Computed properties of TaNb5N10 (Cm)

TaNb5N10 was derived from Ta3N5 (Cmcm) by replacing 83.3% of the Ta by Nb in an ordered pattern.

Method
PBEsol: plane-wave DFT (Quantum ESPRESSO), gave the structure
PBE0@PBE: hybrid DFT (GPAW), at the PBEsol geometry
MACE-MPA-0: machine-learned potential, relaxed for itself

Computing times, on virtual CPUs of a shared server
Method | k-points | One run
PBEsol (Quantum ESPRESSO) | 7×7×3 | 5.3 min on 8 CPUs
r2SCAN (VASP) | 7×7×3 | not given
PBE0@PBE (GPAW) | 4×4×1 | not given
MACE-MPA-0 | n/a | under 1 s on 1 CPU
One run is the wall time to compute the 16-atom cell from scratch, at fixed geometry with those k-points, plus any analysis of its bands, orbitals and charges, which differs between methods.

The PBE0@PBE k-mesh misses a band edge, which was reached by a step of 0.15 eV along the PBEsol bands.

Structure
The crystal is monoclinic, Cm (No. 8), with a = 10.227 Å, b = 3.869 Å, c = 10.228 Å, β = 90.1°. Its sites are N 2a (0.9531, 0, 0.6205), 2a (0.3088, 0, 0.4261), 2a (0.6909, 0, 0.5737), 2a (0.3101, 0, 0.0734), 2a (0.7659, 0, 0.2485), 2a (0.6922, 0, 0.9277), 2a (0.9532, 0, 0.8795), 2a (0.0477, 0, 0.1205), 2a (0.2350, 0, 0.7504), 2a (0.0465, 0, 0.3797); Nb 2a (0.7972, 0, 0.7501), 2a (0.1317, 0, 0.5588), 2a (0.8678, 0, 0.4413), 2a (0.2020, 0, 0.2495), 2a (0.1315, 0, 0.9411); Ta 2a (0.8664, 0, 0.0592). Ta has 6 N at 1.96 to 2.23 Å; Nb has 6 N at 1.93 to 2.27 Å.

Stability
At 0 K, MACE-MPA-0 finds almost no stiffness against one strain.

Properties
Band gap (eV): PBEsol gives 0.76, PBE0@PBE gives 2.67
Formation energy (eV/atom): PBEsol gives −1.039, MACE-MPA-0 gives −0.871
Volume per atom (Å³): PBEsol gives 12.65, MACE-MPA-0 gives 13.16

In PBEsol the gap is indirect; the valence edge is mainly N p; the conduction edge is mainly Nb d.